Tetragonal YGaAs2 from first principles

This crystal was modelled from YGaN2 (P-4m2; itself made from GaAlN2 by substitution) by replacing N by As.

Method
Structure relaxed by r2SCAN in the program VASP. Relaxed separately: PBEsol (VASP), the machine-learned potential PET-MAD-S 1.6 and LDA (ABINIT).

Computing times, on virtual CPUs of a shared Intel Xeon server
Method | k-points | One run
r2SCAN (VASP) | 7×7×5 | not given
PBEsol (VASP) | 7×7×5 | not given
LDA (ABINIT) | 7×7×5 | 1.7 min on 4 CPUs
PET-MAD-S 1.6 | n/a | under 1 s on 1 CPU
One run is the wall time to compute the 4-atom cell from scratch, at fixed geometry with those k-points, plus any analysis of its bands, orbitals and charges, which differs between methods.

A machine-learned potential finds that this structure, once disturbed, distorts and gains at least 160 meV per atom.

Structure
{"space_group": "P-4m2 (No. 115)", "abc_angstrom": [4.216, 4.216, 6.349], "angles": [90, 90, 90], "sites": [["As", "2g", 0, 0.5, 0.2162], ["Ga", "1a", 0, 0, 0], ["Y", "1c", 0.5, 0.5, 0.5]]}

Y has 4 As at 2.77 Å; Ga has 4 As at 2.52 Å.

Properties
Property | r2SCAN | PBEsol | PET-MAD-S 1.6 | LDA
Band gap (eV) | 0.30 | 0.00 | n/a | 0.00
Formation energy (eV/atom) | −0.700 | −0.478 | −0.690 | n/a
Volume per atom (Å³) | 28.21 | 27.72 | 28.29 | 26.85
Harmonic-mean electron mass (m_e) | 0.157 | n/a | n/a | n/a
Harmonic-mean hole mass (m_e) | 0.64 | n/a | n/a | n/a
Highest TO phonon at Γ (cm⁻¹) | n/a | 224 | 227 | n/a

In r2SCAN the valence edge is mainly As p; the conduction edge is mainly Ga s, Y d and As s.

Stability
At 0 K, PBEsol finds it unstable against strain, though PBEsol in the program ABINIT finds no imaginary vibration at the zone centre.